Relaxed structures: Ge5S7Se3

In Ge5S7Se3, one Se atom in 12 (site 2 of 3) was replaced by Sb or Te. All runs used one cell of 60 atoms, in which the atoms and the lattice relaxed.

Sb substituting for Se (site 2 of 3) in Ge5S7Se3 (P3m1), 1 in 12, relaxed in PBE+D3(BJ):
60
Lattice="6.9382 0.0021 0.0501 -3.4709 -6.0246 -0.0219 -0.2145 0.0156 -29.3518" pbc="T T T"
Ge -0.195 -3.991 -29.333
Ge 3.274 -3.99 -29.309
Ge 1.54 -0.979 -29.323
Ge 5.009 -0.978 -29.298
S -1.941 -4.994 -27.965
S -0.205 -1.982 -27.954
S 1.529 -4.993 -27.94
S 3.264 -1.981 -27.929
S -0.236 -5.993 -25.03
S 3.232 -5.993 -25.005
S 1.498 -2.983 -25.02
S 4.969 -2.982 -24.993
Ge -0.246 -3.986 -23.653
Ge 3.222 -3.985 -23.629
Ge 1.489 -0.973 -23.646
Ge 4.958 -0.972 -23.618
S -1.99 -4.99 -22.278
S 1.477 -4.987 -22.252
S -0.255 -1.977 -22.267
S 3.213 -1.976 -22.244
Se 4.895 -2.957 -19.258
Se -0.289 -5.998 -19.248
Se 3.19 -5.991 -19.221
Se 1.453 -2.965 -19.232
Ge -0.358 -3.954 -17.799
Ge 3.188 -3.976 -17.712
Ge 1.444 -0.967 -17.689
Ge 4.912 -0.976 -17.699
S -2.055 -4.99 -16.323
S 1.426 -4.957 -16.33
S -0.306 -1.972 -16.307
S 3.188 -1.979 -16.297
Sb 2.611 -5.815 -14.043
Se 3.542 -0.215 -13.381
Se 1.979 -3.308 -13.256
Se -1.651 -3.245 -13.183
Ge 0.102 -4.189 -11.698
Ge 1.685 -0.984 -11.452
Ge 5.42 -1.044 -11.468
Ge 3.606 -3.842 -11.319
Se -1.657 -5.02 -9.982
Se 1.84 -5.008 -9.998
Se 0.084 -2.211 -10.004
Se 3.55 -1.831 -9.989
S 0.076 -6.016 -7.058
S -1.665 -3.008 -7.071
S 0.075 -0.008 -7.062
S 1.819 -3.002 -7.048
Ge 0.066 -4.008 -5.671
Ge 1.801 -1 -5.657
Ge 3.536 -4.012 -5.642
Ge 5.272 -0.999 -5.63
S -1.679 -5.017 -4.306
S 1.79 -5.012 -4.282
S 0.058 -2.004 -4.293
S 3.526 -1.997 -4.267
S -3.44 -6.017 -1.387
S 0.029 -6.015 -1.362
S -1.705 -3.005 -1.376
S 1.765 -3.004 -1.351

Te substituting for Se (site 2 of 3) in Ge5S7Se3 (P3m1), 1 in 12, relaxed in PBE+D3(BJ) (doubtful):
{"group": "P3m1", "cell": {"a": 6.939, "c": 29.29}, "sites": [["Ge", "1b", "1/3", "2/3", 0.1938], ["Ge", "1b", "1/3", "2/3", 0.3993], ["Ge", "1b", "1/3", "2/3", 0.6039], ["Ge", "1b", "1/3", "2/3", 0.805], ["Ge", "1b", "1/3", "2/3", 0.9995], ["Ge", "3d", 0.3333, 0.1666, 0.1939], ["Ge", "3d", 0.3333, 0.1667, 0.9995], ["Ge", "3d", 0.3334, 0.1667, 0.805], ["Ge", "3d", 0.3337, 0.1668, 0.6025], ["Ge", "3d", 0.3369, 0.1684, 0.3945], ["S", "1a", 0, 0, 0.0467], ["S", "1a", 0, 0, 0.2415], ["S", "1a", 0, 0, 0.8521], ["S", "1c", "2/3", "1/3", 0.1469], ["S", "1c", "2/3", "1/3", 0.5548], ["S", "1c", "2/3", "1/3", 0.7577], ["S", "1c", "2/3", "1/3", 0.9523], ["S", "3d", 0, 0.5, 0.0467], ["S", "3d", 0, 0.5, 0.2414], ["S", "3d", 0.0003, 0.5001, 0.8521], ["S", "3d", 0.1666, 0.3332, 0.1469], ["S", "3d", 0.1667, 0.3333, 0.9523], ["S", "3d", 0.1667, 0.3334, 0.7577], ["S", "3d", 0.168, 0.336, 0.5551], ["Se", "1a", 0, 0, 0.6547], ["Se", "1c", "2/3", "1/3", 0.3419], ["Se", "3d", 0.1698, 0.3397, 0.3438], ["Se", "3d", 0.5009, 0.0019, 0.6552], ["Se", "3d", 0.5028, 0.0057, 0.4504], ["Te", "1a", 0, 0, 0.4597]]}
